Relaxed structures: TaMoCo5Pt

In TaMoCo5Pt, a fraction x of the Ta atoms was replaced by Nb. Every composition used one cell of 24 atoms with 3 of these sites, and the atoms and the lattice relaxed.

Ta2NbMo3Co15Pt3 (P1), spin-polarized, relaxed in r2SCAN (doubtful):
24
Lattice="4.2319 -2.6291 4.456 -4.2336 2.6303 4.4583 -4.2321 -5.2584 0.0001" pbc="T T T"
Co -4.216 -3.972 0.746
Co -0.013 -1.265 0.759
Mo -2.115 -2.626 1.389
Co -2.122 -5.238 1.476
Mo 0.001 -5.26 2.982
Pt -4.221 -2.634 3.014
Pt -0.005 -2.634 3.007
Nb -4.229 0.003 2.979
Mo -0.007 0.001 2.99
Co -2.119 -6.558 3.737
Co -2.115 -3.953 3.722
Co -2.101 -1.328 3.734
Co 2.1 -3.956 3.766
Co -6.333 -3.93 3.758
Co -6.362 -1.304 3.774
Co -4.236 -3.891 5.193
Co 0.015 -3.923 5.175
Co -4.257 -1.362 5.21
Co 0.003 -1.36 5.172
Ta -2.122 -5.258 5.864
Co -2.137 -2.633 5.902
Co 2.137 -2.645 5.904
Ta -2.113 -0.004 5.857
Pt -4.237 -5.247 7.493

TaNb2Mo3Co15Pt3 (P1), spin-polarized, relaxed in r2SCAN (doubtful):
24
Lattice="4.2343 -2.6287 4.4576 -4.2362 2.6296 4.4599 -4.2344 -5.257 0.0003" pbc="T T T"
Co -4.216 -3.972 0.747
Co -0.016 -1.265 0.761
Mo -2.116 -2.627 1.387
Co -2.123 -5.234 1.477
Mo 0.003 -5.26 2.985
Pt -4.221 -2.631 3.013
Pt -0.007 -2.633 3.008
Ta -4.234 0.005 2.983
Mo -0.006 0 2.994
Co -2.12 -6.559 3.74
Co -2.116 -3.952 3.724
Co -2.103 -1.327 3.736
Co 2.101 -3.955 3.769
Co -6.336 -3.928 3.76
Co -6.365 -1.304 3.776
Co -4.238 -3.888 5.195
Co 0.017 -3.92 5.179
Co -4.262 -1.361 5.212
Co 0.003 -1.362 5.176
Nb -2.123 -5.257 5.855
Co -2.136 -2.632 5.905
Co 2.136 -2.647 5.91
Nb -2.115 -0.002 5.851
Pt -4.239 -5.248 7.495

NbMoCo5Pt (P1), spin-polarized, relaxed in r2SCAN (doubtful):
24
Lattice="4.2361 -2.6294 4.4587 -4.2375 2.6303 4.4605 -4.2361 -5.2586 0.0001" pbc="T T T"
Co -4.217 -3.974 0.747
Co -0.015 -1.264 0.76
Mo -2.117 -2.626 1.388
Co -2.124 -5.235 1.478
Mo 0.003 -5.262 2.984
Pt -4.222 -2.634 3.014
Pt -0.007 -2.634 3.008
Nb -4.235 0.004 2.981
Mo -0.006 0.001 2.994
Co -2.121 -6.56 3.741
Co -2.117 -3.954 3.724
Co -2.103 -1.328 3.736
Co 2.101 -3.956 3.77
Co -6.338 -3.929 3.762
Co -6.368 -1.304 3.778
Co -4.24 -3.889 5.196
Co 0.018 -3.922 5.178
Co -4.264 -1.364 5.213
Co 0.004 -1.362 5.175
Nb -2.124 -5.258 5.859
Co -2.139 -2.633 5.904
Co 2.139 -2.648 5.909
Nb -2.115 -0.003 5.853
Pt -4.241 -5.248 7.497
